Relaxed structures: LaCo2P2

In LaCo2P2, every P atom was replaced by B or As. Each began in the structure of LaCo2P2, and the atoms and the lattice relaxed within its symmetry.

LaCo2As2 (I4/mmm), held on the lattice of LaCo2P2, spin-polarized, relaxed in PBEsol (GPAW):
{"group": "I4/mmm", "cell": {"a": 3.731, "c": 11.114}, "sites": [["As", "4e", 0, 0, 0.3654], ["Co", "4d", 0, 0.5, 0.25], ["La", "2a", 0, 0, 0]]}
